Relaxed structures: SrAl2ZrO6

In SrAl2ZrO6, every Sr atom was replaced by Ca, Ba or Pb. Each began in the structure of SrAl2ZrO6, and the atoms and the lattice relaxed within its symmetry.

SrAl2ZrO6 (P4/mmm), unstable to distortion according to a learned potential, relaxed in PBEsol (GPAW):
{"group": "P4/mmm", "cell": {"a": 3.685, "c": 7.396}, "sites": [["Al", "2g", 0, 0, 0.2468], ["O", "1a", 0, 0, 0], ["O", "1b", 0, 0, 0.5], ["O", "4i", 0, 0.5, 0.2173], ["Sr", "1d", 0.5, 0.5, 0.5], ["Zr", "1c", 0.5, 0.5, 0]]}

SrAl2ZrO6 (P4/mmm), unstable to distortion according to a learned potential, relaxed in AM05 (VASP):
{"group": "P4/mmm", "cell": {"a": 3.681, "c": 7.384}, "sites": [["Al", "2g", 0, 0, 0.2465], ["O", "1a", 0, 0, 0], ["O", "1b", 0, 0, 0.5], ["O", "4i", 0, 0.5, 0.2178], ["Sr", "1d", 0.5, 0.5, 0.5], ["Zr", "1c", 0.5, 0.5, 0]]}

CaAl2ZrO6 (P4/mmm), unstable to distortion according to a learned potential, relaxed in PBEsol (GPAW):
{"group": "P4/mmm", "cell": {"a": 3.647, "c": 7.358}, "sites": [["Al", "2g", 0, 0, 0.2492], ["Ca", "1d", 0.5, 0.5, 0.5], ["O", "1a", 0, 0, 0], ["O", "1b", 0, 0, 0.5], ["O", "4i", 0, 0.5, 0.2205], ["Zr", "1c", 0.5, 0.5, 0]]}

CaAl2ZrO6 (P4/mmm), unstable to distortion according to a learned potential, relaxed in AM05 (VASP):
{"group": "P4/mmm", "cell": {"a": 3.641, "c": 7.34}, "sites": [["Al", "2g", 0, 0, 0.2492], ["Ca", "1d", 0.5, 0.5, 0.5], ["O", "1a", 0, 0, 0], ["O", "1b", 0, 0, 0.5], ["O", "4i", 0, 0.5, 0.2213], ["Zr", "1c", 0.5, 0.5, 0]]}

BaAl2ZrO6 (P4/mmm), unstable to distortion according to a learned potential, relaxed in PBEsol (GPAW):
{"group": "P4/mmm", "cell": {"a": 3.746, "c": 7.47}, "sites": [["Al", "2g", 0, 0, 0.2425], ["Ba", "1d", 0.5, 0.5, 0.5], ["O", "1a", 0, 0, 0], ["O", "1b", 0, 0, 0.5], ["O", "4i", 0, 0.5, 0.2117], ["Zr", "1c", 0.5, 0.5, 0]]}

BaAl2ZrO6 (P4/mmm), unstable to distortion according to a learned potential, relaxed in AM05 (VASP):
{"group": "P4/mmm", "cell": {"a": 3.736, "c": 7.454}, "sites": [["Al", "2g", 0, 0, 0.2425], ["Ba", "1d", 0.5, 0.5, 0.5], ["O", "1a", 0, 0, 0], ["O", "1b", 0, 0, 0.5], ["O", "4i", 0, 0.5, 0.2124], ["Zr", "1c", 0.5, 0.5, 0]]}

PbAl2ZrO6 (P4/mmm), unstable to distortion according to a learned potential, relaxed in PBEsol (GPAW):
{"group": "P4/mmm", "cell": {"a": 3.693, "c": 7.468}, "sites": [["Al", "2g", 0, 0, 0.2448], ["O", "1a", 0, 0, 0], ["O", "1b", 0, 0, 0.5], ["O", "4i", 0, 0.5, 0.2137], ["Pb", "1d", 0.5, 0.5, 0.5], ["Zr", "1c", 0.5, 0.5, 0]]}

PbAl2ZrO6 (P4/mmm), unstable to distortion according to a learned potential, relaxed in AM05 (VASP):
{"group": "P4/mmm", "cell": {"a": 3.685, "c": 7.44}, "sites": [["Al", "2g", 0, 0, 0.2451], ["O", "1a", 0, 0, 0], ["O", "1b", 0, 0, 0.5], ["O", "4i", 0, 0.5, 0.215], ["Pb", "1d", 0.5, 0.5, 0.5], ["Zr", "1c", 0.5, 0.5, 0]]}

CaAl2ZrO6 (P4/mmm), held on the lattice of SrAl2ZrO6, relaxed in PBEsol (GPAW):
{"group": "P4/mmm", "cell": {"a": 3.685, "c": 7.396}, "sites": [["Al", "2g", 0, 0, 0.2484], ["Ca", "1d", 0.5, 0.5, 0.5], ["O", "1a", 0, 0, 0], ["O", "1b", 0, 0, 0.5], ["O", "4i", 0, 0.5, 0.2197], ["Zr", "1c", 0.5, 0.5, 0]]}

CaAl2ZrO6 (P4/mmm), held on the lattice of SrAl2ZrO6, relaxed in AM05 (VASP):
{"group": "P4/mmm", "cell": {"a": 3.681, "c": 7.384}, "sites": [["Al", "2g", 0, 0, 0.2483], ["Ca", "1d", 0.5, 0.5, 0.5], ["O", "1a", 0, 0, 0], ["O", "1b", 0, 0, 0.5], ["O", "4i", 0, 0.5, 0.2204], ["Zr", "1c", 0.5, 0.5, 0]]}
